Relaxed structures: CoNi2Cu2

In CoNi2Cu2, every Cu atom was replaced by Fe or Pd. Each began in the structure of CoNi2Cu2, and the atoms and the lattice relaxed within its symmetry.

CoNi2Pd2 (R3m), held on the lattice of CoNi2Cu2, spin-polarized, relaxed in PBEsol:
{"group": "R3m", "cell": {"a": 2.467, "c": 30.49}, "sites": [["Co", "3a", 0, 0, 0.197], ["Ni", "3a", 0, 0, 0.8031], ["Ni", "3a", 0, 0, 0.9999], ["Pd", "3a", 0, 0, 0.4013], ["Pd", "3a", 0, 0, 0.5986]]}
